Orthorhombic Mg2Cr2MnO8 from first principles

The starting structure is that of Mg2Mn3O8 (Pmn21), with the Mn on one of its sites replaced by Cr.

VASP relaxed the atoms and the lattice in PBE+U, with PBE PAW potentials (O, Mg, Cr_pv, Mn_pv), a 520 eV cutoff, Gaussian smearing of 0.05 eV, U = 3.7 eV on Cr d, U = 3.9 eV on Mn d and 4×5×3 k-points along the computed cell's own vectors. r2SCAN was run once at that geometry, with no U, from the same starting spins. Its potential for Cr has the 3p shell in the core. The spins are collinear and spin–orbit coupling is left out, so no moment has an orbital part. An atom's moment is the part within a sphere round it, so the atoms' moments needn't add up to the cell's. In a test, such moments on V to Ni lay typically 0.2 to 0.4 μB from measured ordered moments. In a test, a search of spin orders like the one below ended with antiparallel spins for three in four known antiferromagnets, and with parallel ones for seven in eight ferromagnets.

Computing times, on virtual CPUs of a shared Intel Xeon server
Method | k-points | Work | Runs | Total CPU time
PBE+U (VASP) | 4×5×3 | 1 cell of 26 atoms, relaxed | 11 | 15 h
r2SCAN (VASP) | 4×5×3 | 1 cell of 26 atoms, fixed geometry | 1 | 71 min
A total includes any relaxation, mostly from another method's geometry, and further runs for band edges, spin states, other properties or references, whose cells and meshes can differ.

The PBE+U formation energy is against the pure elements, each relaxed by the same method but with no U on Cr or Mn. It includes the fitted corrections of Wang et al. (2021) that the Materials Project uses: −0.687 eV for each O, −1.999 eV for each Cr and −1.668 eV for each Mn. In a test on known compounds, such values lay typically 0.05 eV per atom from measured enthalpies, and over 0.18 in one case of ten. It doesn't show whether the crystal is stable against other compounds.

The crystal is orthorhombic, Pmn21 (No. 31), with a = 5.923 Å, b = 4.940 Å, c = 9.522 Å. These and the sites are of the conventional cell, and the computed one has 26 atoms.

Element | Site | Position | Spin moment in PBE+U (μB) | Spin moment in r2SCAN (μB)
O | 2a | 0, 0.8332, 0.3938 | 0.00 | −0.14
O | 2a | 0, 0.1471, 0.8951 | −0.06 | −0.02
O | 2a | 0, 0.4904, 0.1111 | −0.03 | 0.00
O | 2a | 0, 0.5464, 0.6117 | −0.09 | −0.09
O | 4b | 0.2194, 0.0084, 0.1194 | −0.06 | −0.02
O | 4b | 0.2679, 0.3580, 0.3952 | −0.14 | −0.09
Mg | 2a | 0, 0.1800, 0.2761 | 0.00 | 0.01
Mg | 2a | 0, 0.1702, 0.6858 | 0.00 | 0.01
Cr | 4b | 0.2382, 0.6698, 0.4983 | 2.19 | 2.20
Mn | 2a | 0, 0.8186, 0.0062 | 3.15 | 2.96

Property | Method and value
Net spin moment of the 26-atom cell | PBE+U gives 14.00 μB, r2SCAN gives 14.00 μB
Formation energy | PBE+U gives −2.323 eV/atom
Volume | PBE+U gives 10.72 Å³ per atom

In PBE+U the state given has parallel spins, and a gap at the computed k-points. Its spins started with sizes of 4 μB on Cr and 5 μB on Mn. The crystal was first relaxed from a start with parallel spins, and two other patterns of signs were then tried at that geometry. The first state is the one given. The nearest other had antiparallel spins that cancel, and lay 2 meV per atom of Cr or Mn above it. So small a difference leaves the true order open. The relaxation kept the symmetry of the atoms and their starting spins. Any distortions of under 0.02 Å were then averaged out.